Relaxed structures: HfZrPtTe6

In HfZrPtTe6, every Te atom was replaced by S or Se. Each began in the structure of HfZrPtTe6, and the atoms and the lattice relaxed within its symmetry.

HfZrPtTe6 (P3m1), relaxed in LDA (GPAW):
{"group": "P3m1", "cell": {"a": 3.898, "c": 18.082}, "sites": [["Hf", "1a", 0, 0, 0.3432], ["Pt", "1a", 0, 0, 0.6673], ["Te", "1b", "1/3", "2/3", 0.0871], ["Te", "1b", "1/3", "2/3", 0.4399], ["Te", "1b", "1/3", "2/3", 0.7436], ["Te", "1c", "2/3", "1/3", 0.2473], ["Te", "1c", "2/3", "1/3", 0.5909], ["Te", "1c", "2/3", "1/3", 0.8911], ["Zr", "1a", 0, 0, 0.9897]]}

HfZrPtSe6 (P3m1), relaxed in r2SCAN+D3(BJ) (our DFT code):
{"group": "P3m1", "cell": {"a": 3.743, "c": 17.831}, "sites": [["Hf", "1a", 0, 0, 0.3404], ["Pt", "1a", 0, 0, 0.6673], ["Se", "1b", "1/3", "2/3", 0.0813], ["Se", "1b", "1/3", "2/3", 0.428], ["Se", "1b", "1/3", "2/3", 0.7395], ["Se", "1c", "2/3", "1/3", 0.2529], ["Se", "1c", "2/3", "1/3", 0.595], ["Se", "1c", "2/3", "1/3", 0.9033], ["Zr", "1a", 0, 0, 0.9924]]}

HfZrPtSe6 (P3m1), relaxed in LDA (GPAW):
{"group": "P3m1", "cell": {"a": 3.683, "c": 16.94}, "sites": [["Hf", "1a", 0, 0, 0.3416], ["Pt", "1a", 0, 0, 0.6676], ["Se", "1b", "1/3", "2/3", 0.0843], ["Se", "1b", "1/3", "2/3", 0.4344], ["Se", "1b", "1/3", "2/3", 0.7434], ["Se", "1c", "2/3", "1/3", 0.2495], ["Se", "1c", "2/3", "1/3", 0.5918], ["Se", "1c", "2/3", "1/3", 0.8965], ["Zr", "1a", 0, 0, 0.9909]]}
